Relaxed structures: Pt2ZnSi2

Films of Pt2ZnSi2 with (110) faces were cut to different thicknesses. Each has the bulk's composition, and bare surfaces. Indices refer to the conventional cell of the ordered crystal (C2/m). The in-plane lattice was held at the bulk's, and all atoms relaxed.

Pt2ZnSi2 (C2/m), relaxed in PBEsol:
{"group": "C2/m", "cell": {"a": 5.441, "b": 6.825, "c": 4.508, "beta": 108.43}, "sites": [["Pt", "4g", 0, 0.2048, 0], ["Si", "4i", 0.112, 0.5, 0.773], ["Zn", "2c", 0, 0, 0.5]]}

The (110) surface of Pt2ZnSi2 (C2/m), 4.1 Å film, relaxed in PBEsol:
5
Lattice="4.5077 0 0 -0.8604 4.2787 0 0 0 16.195" pbc="T T F"
Si 0.569 2.24 6.502
Pt 0.987 0.087 7.245
Zn 3.114 1.165 8.097
Pt 0.734 2.242 8.95
Si 1.152 0.089 9.693

The (110) surface of Pt2ZnSi2 (C2/m), 8.2 Å film, relaxed in PBEsol:
10
Lattice="4.5077 0 0 -0.8604 4.2787 0 0 0 20.3121" pbc="T T F"
Si 0.647 2.256 6.529
Pt 0.746 0.039 7.304
Zn 2.967 1.404 7.584
Pt 0.778 2.271 8.98
Si -0.339 4.253 9.713
Si 2.06 3.52 10.599
Pt 1.803 1.223 11.332
Zn -0.386 2.09 12.728
Pt 1.835 3.455 13.008
Si 1.934 1.239 13.783

The (110) surface of Pt2ZnSi2 (C2/m), 12.4 Å film, relaxed in PBEsol:
15
Lattice="4.5077 0 0 -0.8604 4.2787 0 0 0 24.4292" pbc="T T F"
Si 0.551 2.238 6.516
Pt 0.827 0.057 7.281
Zn 2.991 1.243 7.835
Pt 0.739 2.261 8.979
Si -0.411 4.239 9.704
Si 2.004 3.531 10.598
Pt 1.684 1.209 11.382
Zn 3.975 2.329 12.215
Pt 1.758 3.45 13.047
Si 1.437 1.128 13.831
Si 3.853 0.42 14.725
Pt 2.703 2.398 15.45
Zn 0.451 3.415 16.594
Pt 3.475 0.323 17.148
Si 2.891 2.421 17.913

The (110) surface of Pt2ZnSi2 (C2/m), 16.5 Å film, relaxed in PBEsol:
20
Lattice="4.5077 0 0 -0.8604 4.2787 0 0 0 28.5463" pbc="T T F"
Si 0.784 2.293 6.545
Pt 0.786 0.05 7.304
Zn 3.027 1.456 7.468
Pt 0.745 2.262 8.997
Si -0.42 4.236 9.685
Si 1.998 3.524 10.607
Pt 1.67 1.195 11.383
Zn 3.939 2.313 12.225
Pt 1.709 3.44 13.063
Si 1.364 1.122 13.821
Si 3.798 0.423 14.725
Pt 2.593 2.384 15.483
Zn 0.363 3.511 16.321
Pt 3.493 0.35 17.163
Si 2.304 2.299 17.939
Si 0.214 1.587 18.861
Pt 3.557 3.562 19.549
Zn 2.135 0.089 21.078
Pt -0.131 1.495 21.243
Si 3.518 3.53 22.001
